Relaxed structures: SnO

Sheets with different numbers of (001) layers were taken from layered SnO, stacked as in the bulk. Each sheet stands free in vacuum, and its atoms and in-plane lattice relaxed.

SnO (P4/nmm), relaxed in LDA (SIESTA):
{"group": "P4/nmm", "origin": 2, "cell": {"a": 3.799, "c": 4.616}, "sites": [["O", "2a", 0.25, 0.75, 0], ["Sn", "2c", 0.25, 0.25, 0.7493]]}

A sheet of SnO (P4/nmm), 1 layer, relaxed in LDA (SIESTA):
4
Lattice="3.7713 0 0 0 3.7713 0 0 0 15.3195" pbc="T T F"
Sn 0 1.886 6.477
O 0 0 7.66
O 1.886 1.886 7.66
Sn 1.886 0 8.843

A sheet of SnO (P4/nmm), 2 layers, relaxed in LDA (SIESTA):
8
Lattice="3.7879 0 0 0 3.7879 0 0 0 20.0621" pbc="T T F"
Sn 0 1.894 6.537
O 0 0 7.707
O 1.894 1.894 7.707
Sn 1.894 0 8.874
Sn 0 1.894 11.188
O 0 0 12.355
O 1.894 1.894 12.355
Sn 1.894 0 13.525

A sheet of SnO (P4/nmm), 3 layers, relaxed in LDA (SIESTA):
12
Lattice="3.7928 0 0 0 3.7928 0 0 0 24.8047" pbc="T T F"
Sn 0 1.896 6.602
O 0 0 7.771
O 1.896 1.896 7.771
Sn 1.896 0 8.936
Sn 0 1.896 11.244
O 0 0 12.402
O 1.896 1.896 12.402
Sn 1.896 0 13.561
Sn 0 1.896 15.868
O 0 0 17.034
O 1.896 1.896 17.034
Sn 1.896 0 18.203
